Tetragonal Mn2FeCoN4 from first principles

The starting structure is a calculated one from the Open Quantum Materials Database.

Structure relaxed by PBEsol in our DFT code. Also run on that structure: the hybrid HSE06 (our DFT code) and r2SCAN (VASP). Relaxed separately: the machine-learned potential SevenNet-0.

Computing times, on virtual CPUs of a shared AMD EPYC server
Method | k-points | One run
PBEsol (our DFT code) | 12×12×12 | 91 s on 1 CPU
r2SCAN (VASP) | 12×12×12 | not given
HSE06 (our DFT code) | 10×10×10 | 69 s on 8 CPUs
SevenNet-0 | n/a | under 1 s on 1 CPU
PBEsol+DMFT (w2dynamics) | 10×10×10 | not given
One run is the wall time to compute the 8-atom cell from scratch, at fixed geometry with those k-points, plus any analysis of its bands, orbitals and charges, which differs between methods. DMFT's k-points and times are for primitive cells, which can have fewer atoms, and one run covers its bands and all the iterations of its loop.

The properties listed below are for a state with no moment on Co, Fe or Mn. The formation energy's elemental references include antiferromagnetic fcc Mn. HSE06 tends to make a metal's bands too wide and its moments too large, so a GGA is often nearer to measurement. The density of states is a broadened average over interpolated bands, and can be 20% or more from the value at the Fermi level itself.

{"space_group": "I-4 (No. 82)", "abc_angstrom": [4.179, 4.179, 8.465], "angles": [90, 90, 90], "sites": [["N", "8g", 0.2573, 0.2548, 0.1274], ["Mn", "2b", 0, 0, 0.5], ["Mn", "2d", 0.5, 0, 0.25], ["Fe", "2c", 0, 0.5, 0.25], ["Co", "2a", 0, 0, 0]]}

At 0 K, SevenNet-0 finds no imaginary vibration in a supercell of 64 atoms.

Property | Method and value
Formation energy (eV/atom) | PBEsol gives −0.337, SevenNet-0 gives −0.204
Volume per atom (Å³) | PBEsol gives 9.24, SevenNet-0 gives 9.71
Bulk modulus (GPa) | SevenNet-0 gives 243
Density of states at E_F (states/eV per atom) | PBEsol gives 0.88, HSE06 gives 0.43, r2SCAN gives 0.73

It has no band gap in PBEsol. It has none in HSE06 either. Dynamical mean-field theory (PBEsol+DMFT in w2dynamics; U = 8.1 eV and J = 0.88 eV on Co d; U = 7.2 eV and J = 0.82 eV on Fe d; U = 6.8 eV and J = 0.76 eV on Mn d; a static U of 6 eV on N p) describes the paramagnet at 600 K. Such results depend on U and J, and some true Mott insulators stay metals. The paramagnet is a Fermi liquid. It has a mass enhancement of 1.8 and unscreened d moments of up to 0.8 μB.